Relaxed structures: K3CoF6

Biaxial strain was applied to K3CoF6 in the (001) plane. Positive strain is tensile. The atoms and the rest of the lattice relaxed, so that the only stress is the imposed one.

K3CoF6 (Fm-3m), +1.5% biaxial strain in the (001) plane, spin-polarized, relaxed in PBEsol (VASP):
{"group": "I4/mmm", "cell": {"a": 6.263, "c": 8.66}, "sites": [["Co", "2a", 0, 0, 0], ["F", "4e", 0, 0, 0.2182], ["F", "8h", 0.2182, 0.2182, 0], ["K", "2b", 0, 0, 0.5], ["K", "4d", 0, 0.5, 0.25]]}

K3CoF6 (Fm-3m), +3% biaxial strain in the (001) plane, spin-polarized, relaxed in PBEsol (VASP):
{"group": "I4/mmm", "cell": {"a": 6.356, "c": 8.609}, "sites": [["Co", "2a", 0, 0, 0], ["F", "4e", 0, 0, 0.2175], ["F", "8h", 0.217, 0.217, 0], ["K", "2b", 0, 0, 0.5], ["K", "4d", 0, 0.5, 0.25]]}

K3CoF6 (Fm-3m), +4.5% biaxial strain in the (001) plane, spin-polarized, relaxed in PBEsol (VASP):
{"group": "I4/mmm", "cell": {"a": 6.448, "c": 8.569}, "sites": [["Co", "2a", 0, 0, 0], ["F", "4e", 0, 0, 0.2172], ["F", "8h", 0.2156, 0.2156, 0], ["K", "2b", 0, 0, 0.5], ["K", "4d", 0, 0.5, 0.25]]}

K3CoF6 (Fm-3m), +4.5% biaxial strain in the (001) plane, other dimensions held, spin-polarized, relaxed in PBEsol (VASP):
{"group": "I4/mmm", "cell": {"a": 6.448, "c": 8.726}, "sites": [["Co", "2a", 0, 0, 0], ["F", "4e", 0, 0, 0.2159], ["F", "8h", 0.215, 0.215, 0], ["K", "2b", 0, 0, 0.5], ["K", "4d", 0, 0.5, 0.25]]}
